Relaxed structures: TiAl

Films of TiAl with (110) faces were cut to different thicknesses. Each has the bulk's composition, and bare surfaces. Indices refer to the conventional cell of the ordered crystal (P4/mmm). On the cubic axes of the simpler crystal in which Ti and Al aren't told apart, (110) is of the type {100}. The in-plane lattice was held at the bulk's, and all atoms relaxed.

The (110) surface of TiAl (P4/mmm), 6.0 Å film, relaxed in PBE (GPAW):
6
Lattice="4.0641 0 0 0 3.9967 0 0 0 16.9936" pbc="T T F"
Al 2.032 0.023 6.511
Ti 0 2.021 6.549
Ti 0 0.023 8.497
Al 2.032 2.021 8.497
Ti 0 2.021 10.445
Al 2.032 0.023 10.483

The (110) surface of TiAl (P4/mmm), 8.0 Å film, relaxed in PBE (GPAW):
8
Lattice="4.0641 0 0 0 3.9967 0 0 0 18.9903" pbc="T T F"
Al 2.032 0.025 6.514
Ti 0 2.023 6.561
Ti 0 0.025 8.509
Al 2.032 2.023 8.462
Al 2.032 0.025 10.528
Ti 0 2.023 10.481
Ti 0 0.025 12.43
Al 2.032 2.023 12.477

The (110) surface of TiAl (P4/mmm), 12.0 Å film, relaxed in PBE (GPAW):
12
Lattice="4.0641 0 0 0 3.9967 0 0 0 22.9839" pbc="T T F"
Al 2.032 0.03 6.512
Ti 0 2.028 6.545
Ti 0 0.03 8.518
Al 2.032 2.028 8.461
Al 2.032 0.03 10.492
Ti 0 2.028 10.509
Ti 0 0.03 12.475
Al 2.032 2.028 12.492
Al 2.032 0.03 14.523
Ti 0 2.028 14.466
Ti 0 0.03 16.439
Al 2.032 2.028 16.472
